Relaxed structures: GaAlO3

Biaxial strain was applied to GaAlO3 in the (10-10) plane. Positive strain is tensile. The atoms and the rest of the lattice relaxed, so that the only stress is the imposed one.

GaAlO3 (R32), -1.2% biaxial strain in the (10-10) plane, relaxed in PBE (VASP):
{"group": "C2", "cell": {"a": 8.633, "b": 4.88, "c": 5.251, "beta": 122.99}, "sites": [["Al", "4c", 0.1045, 0.9994, 0.3106], ["Ga", "4c", 0.1065, 0.5012, 0.8156], ["O", "2a", 0, 0.7064, 0], ["O", "2b", 0, 0.8175, 0.5], ["O", "4c", 0.1461, 0.1467, 0.0003], ["O", "4c", 0.1594, 0.3407, 0.5016]]}

GaAlO3 (R32), -2.4% biaxial strain in the (10-10) plane, relaxed in PBE (VASP):
{"group": "C2", "cell": {"a": 8.714, "b": 4.821, "c": 5.212, "beta": 123.42}, "sites": [["Al", "4c", 0.1057, 0.9988, 0.3116], ["Ga", "4c", 0.1082, 0.5025, 0.817], ["O", "2a", 0, 0.7054, 0], ["O", "2b", 0, 0.8175, 0.5], ["O", "4c", 0.1457, 0.1469, 0.0007], ["O", "4c", 0.16, 0.3404, 0.5033]]}

GaAlO3 (R32), -3.6% biaxial strain in the (10-10) plane, relaxed in PBE (VASP):
{"group": "C2", "cell": {"a": 8.803, "b": 4.762, "c": 5.175, "beta": 123.86}, "sites": [["Al", "4c", 0.1069, 0.9979, 0.3128], ["Ga", "4c", 0.1101, 0.5041, 0.8187], ["O", "2a", 0, 0.7041, 0], ["O", "2b", 0, 0.8178, 0.5], ["O", "4c", 0.1453, 0.147, 0.001], ["O", "4c", 0.1606, 0.3401, 0.5052]]}

GaAlO3 (R32), -3.6% biaxial strain in the (10-10) plane, other dimensions held, relaxed in PBE (VASP):
{"group": "C2", "cell": {"a": 8.555, "b": 4.762, "c": 5.158, "beta": 123.57}, "sites": [["Al", "4c", 0.105, 0.9988, 0.3111], ["Ga", "4c", 0.1074, 0.5021, 0.8165], ["O", "2a", 0, 0.7046, 0], ["O", "2b", 0, 0.8191, 0.5], ["O", "4c", 0.1458, 0.1464, 0.0009], ["O", "4c", 0.1595, 0.3408, 0.5023]]}
